Relaxed structures: Ru12Al2Ga

In Ru12Al2Ga, every Ga atom was replaced by Ge or In. Each began in the structure of Ru12Al2Ga, and the atoms and the lattice relaxed within its symmetry.

Ru12Al2Ga (I4/m), relaxed in PBEsol (VASP):
{"group": "I4/m", "cell": {"a": 5.991, "c": 11.28}, "sites": [["Al", "4e", 0, 0, 0.333], ["Ga", "2a", 0, 0, 0], ["Ru", "8h", 0.0997, 0.6964, 0.5], ["Ru", "16i", 0.1005, 0.6938, 0.1669]]}

Ru12Al2Ge (I4/m), relaxed in PBEsol (VASP):
{"group": "I4/m", "cell": {"a": 5.985, "c": 11.307}, "sites": [["Al", "4e", 0, 0, 0.3356], ["Ge", "2a", 0, 0, 0], ["Ru", "8h", 0.1006, 0.6938, 0.5], ["Ru", "16i", 0.1008, 0.6945, 0.1676]]}

Ru12Al2In (I4/m), relaxed in PBEsol (VASP):
{"group": "I4/m", "cell": {"a": 6.038, "c": 11.406}, "sites": [["Al", "4e", 0, 0, 0.329], ["In", "2a", 0, 0, 0], ["Ru", "8h", 0.0816, 0.7031, 0.5], ["Ru", "16i", 0.104, 0.6883, 0.1694]]}
